Monoclinic La4AgAuSi4 from first principles

La4AgAuSi4 was built from La2AgSi2 (C2/m) by replacing 50% of the Ag by Au in an ordered pattern.

The geometry is from r2SCAN (VASP, 450 eV cutoff) under symmetry constraints. Single-point runs followed with the hybrid HSE06 (VASP). Values from PBEsol (VASP) and the machine-learned potential PET-OMAD-S follow a separate relaxation.

Computing times, on virtual CPUs of a shared Intel Xeon server
Method | k-points | One run
r2SCAN (VASP) | 8×8×4 | 5.9 min on 16 CPUs
PBEsol (VASP) | 8×8×4 | 4 min on 8 CPUs
HSE06 (VASP) | 8×8×4 | 93 min on 16 CPUs
HSEsol (VASP) | 8×8×4 | 2.5 h on 16 CPUs
PET-OMAD-S | n/a | under 1 s on 1 CPU
One run is the wall time to compute the 10-atom cell from scratch, at fixed geometry with those k-points, plus any analysis of its bands, orbitals and charges, which differs between methods. HSE06 (VASP) takes its exact exchange from every second k-point along each axis. HSEsol (VASP) takes its exact exchange from every second k-point along each axis.

HSE06 tends to make a metal's bands too wide and its moments too large, so a GGA is often nearer to measurement. The density of states is a broadened average over interpolated bands, and can be 20% or more from the value at the Fermi level itself.

Formation energy (eV/atom): r2SCAN gives −0.771, PBEsol gives −0.733, PET-OMAD-S gives −0.771
Volume per atom (Å³): r2SCAN gives 24.38, PBEsol gives 23.35, PET-OMAD-S gives 23.05
Bulk modulus (GPa): PET-OMAD-S gives 70
Density of states within 0.4 eV of E_F (states/eV per atom): r2SCAN gives 0.63, HSE06 gives 0.50, PBEsol gives 0.66

It has no band gap in r2SCAN. It has none in HSE06 or HSEsol either. r2SCAN-L in the program VASP has no result, as it failed a test of convergence.

At 0 K, PET-OMAD-S finds no imaginary vibration in a supercell of 40 atoms.

data_La4AgAuSi4
_symmetry_space_group_name_H-M 'Cm'
_symmetry_Int_Tables_number 8
_cell_length_a 11.28
_cell_length_b 4.431
_cell_length_c 11.114
_cell_angle_alpha 90
_cell_angle_beta 118.61
_cell_angle_gamma 90
loop_
_atom_site_label
_atom_site_fract_x
_atom_site_fract_y
_atom_site_fract_z
Si1 0.969 0 0.0859
Si2 0.0379 0 0.9156
Si3 0.6061 0 0.6089
Si4 0.3915 0 0.3919
Au1 0.5566 0 0.8149
Ag1 0.4418 0 0.1839
La1 0.8895 0 0.5892
La2 0.1085 0 0.4115
La3 0.7135 0 0.1499
La4 0.2856 0 0.8483